Computed properties of Ba3Ca3AsP5 (R3)

This crystal was built from BaCaAs2 (P-6m2) by replacing 83.3% of the As by P in an ordered pattern.

How was it computed?
HSE06: hybrid DFT (our DFT code), gave the structure
G0W0@HSE06: many-body GW (VASP), at the HSE06 geometry
r2SCAN: meta-GGA DFT (our DFT code), relaxed for itself

Computing times, on virtual CPUs of a shared AMD EPYC server
Method | k-points | One run
HSE06 (our DFT code) | 4×4×4 | 1.7 min on 4 CPUs
r2SCAN (our DFT code) | 4×4×4 | 74 s on 1 CPU
r2SCAN+rVV10 (VASP) | 4×4×4 | not given
HSE12 (VASP) | 2×2×2 | not given
G0W0@HSE06 (VASP) | 2×2×2 | not given
evGW@r2SCAN (VASP) | 2×2×2 | not given
One run is the wall time to compute the 12-atom cell from scratch, at fixed geometry with those k-points, plus any analysis of its bands, orbitals and charges, which differs between methods. Semilocal runs correct the energies, forces and stresses of HSE12 (VASP) for a coarse k-mesh, and a single run's time leaves them out.

The G0W0@HSE06 gap is rough, as its basis and k-mesh aren't fully converged. The formation energy's elemental references include orthorhombic P.

What does the calculation predict?
Property | HSE06 | G0W0@HSE06 | r2SCAN
Band gap (eV) | 0.87 | 1.20 | 0.49
Formation energy (eV/atom) | −1.180 | n/a | −1.263
Volume per atom (Å³) | 29.38 | n/a | 29.52
Bulk modulus (GPa) | 46 | n/a | 46

In HSE06 the gap is indirect. evGW@r2SCAN tends to overestimate gaps. The self-consistent evGW@r2SCAN in the program VASP gives a band gap of 1.28 eV. PBEsol in our DFT code disagrees on the band gap, giving 0.18 eV.

What is known of its stability?
At 0 K, PBEsol in our DFT code finds no imaginary vibration at the zone centre. Its HSE06 energy of mixing from BaCaAs2 and BaCaP2 in the P-6m2 structure is +4 meV/atom.

Where are the atoms?
data_Ba3Ca3AsP5
_symmetry_space_group_name_H-M 'R3'
_symmetry_Int_Tables_number 146
_cell_length_a 8.097
_cell_length_b 8.097
_cell_length_c 18.629
_cell_angle_alpha 90
_cell_angle_beta 90
_cell_angle_gamma 120
loop_
_atom_site_label
_atom_site_fract_x
_atom_site_fract_y
_atom_site_fract_z
Ca1 0.3341 0.3309 0.166
P1 0 0 0.4368
P2 0 0 0.7703
P3 0 0 0.1052
As1 0 0 0.566
P4 0 0 0.8938
P5 0 0 0.228
Ba1 0.0054 0.3331 0.0007